Relaxed structures: SrAl2TiO6

In SrAl2TiO6, every Al atom was replaced by Sc, Ga or Bi. Each began in the structure of SrAl2TiO6, and the atoms and the lattice relaxed within its symmetry.

SrAl2TiO6 (R32), unstable to distortion according to a learned potential, relaxed in LAK (VASP):
{"group": "R32", "cell": {"a": 5.223, "c": 13.035}, "sites": [["Al", "6c", 0, 0, 0.2564], ["O", "9d", 0, 0.4492, 0], ["O", "9e", 0, 0.6313, 0.5], ["Sr", "3a", 0, 0, 0], ["Ti", "3b", 0, 0, 0.5]]}

SrSc2TiO6 (R32), unstable to distortion according to a learned potential, relaxed in LAK (VASP):
{"group": "R32", "cell": {"a": 5.611, "c": 14.281}, "sites": [["O", "9d", 0, 0.4227, 0], ["O", "9e", 0, 0.6696, 0.5], ["Sc", "6c", 0, 0, 0.2553], ["Sr", "3a", 0, 0, 0], ["Ti", "3b", 0, 0, 0.5]]}

SrGa2TiO6 (R32), unstable to distortion according to a learned potential, relaxed in PBEsol (Quantum ESPRESSO):
{"group": "R32", "cell": {"a": 5.336, "c": 13.25}, "sites": [["Ga", "6c", 0, 0, 0.2552], ["O", "9d", 0, 0.4335, 0], ["O", "9e", 0, 0.6493, 0.5], ["Sr", "3a", 0, 0, 0], ["Ti", "3b", 0, 0, 0.5]]}

SrGa2TiO6 (R32), unstable to distortion according to a learned potential, relaxed in LAK (VASP):
{"group": "R32", "cell": {"a": 5.397, "c": 13.463}, "sites": [["Ga", "6c", 0, 0, 0.2563], ["O", "9d", 0, 0.4355, 0], ["O", "9e", 0, 0.6486, 0.5], ["Sr", "3a", 0, 0, 0], ["Ti", "3b", 0, 0, 0.5]]}

SrBi2TiO6 (R32), unstable to distortion according to a learned potential, relaxed in r2SCAN (VASP):
{"group": "R32", "cell": {"a": 6.041, "c": 15.541}, "sites": [["Bi", "6c", 0, 0, 0.2554], ["O", "9d", 0, 0.3975, 0], ["O", "9e", 0, 0.7036, 0.5], ["Sr", "3a", 0, 0, 0], ["Ti", "3b", 0, 0, 0.5]]}

SrBi2TiO6 (R32), unstable to distortion according to a learned potential, relaxed in LAK (VASP):
{"group": "R32", "cell": {"a": 6.093, "c": 15.728}, "sites": [["Bi", "6c", 0, 0, 0.2563], ["O", "9d", 0, 0.3962, 0], ["O", "9e", 0, 0.7037, 0.5], ["Sr", "3a", 0, 0, 0], ["Ti", "3b", 0, 0, 0.5]]}

SrGa2TiO6 (R32), held on the lattice of SrAl2TiO6, relaxed in r2SCAN (VASP):
{"group": "R32", "cell": {"a": 5.193, "c": 12.938}, "sites": [["Ga", "6c", 0, 0, 0.2522], ["O", "9d", 0, 0.4394, 0], ["O", "9e", 0, 0.6401, 0.5], ["Sr", "3a", 0, 0, 0], ["Ti", "3b", 0, 0, 0.5]]}

SrGa2TiO6 (R32), held on the lattice of SrAl2TiO6, relaxed in PBEsol (Quantum ESPRESSO):
{"group": "R32", "cell": {"a": 5.18, "c": 12.878}, "sites": [["Ga", "6c", 0, 0, 0.2521], ["O", "9d", 0, 0.437, 0], ["O", "9e", 0, 0.6417, 0.5], ["Sr", "3a", 0, 0, 0], ["Ti", "3b", 0, 0, 0.5]]}

SrGa2TiO6 (R32), held on the lattice of SrAl2TiO6, relaxed in LAK (VASP):
{"group": "R32", "cell": {"a": 5.223, "c": 13.035}, "sites": [["Ga", "6c", 0, 0, 0.2528], ["O", "9d", 0, 0.4393, 0], ["O", "9e", 0, 0.6399, 0.5], ["Sr", "3a", 0, 0, 0], ["Ti", "3b", 0, 0, 0.5]]}
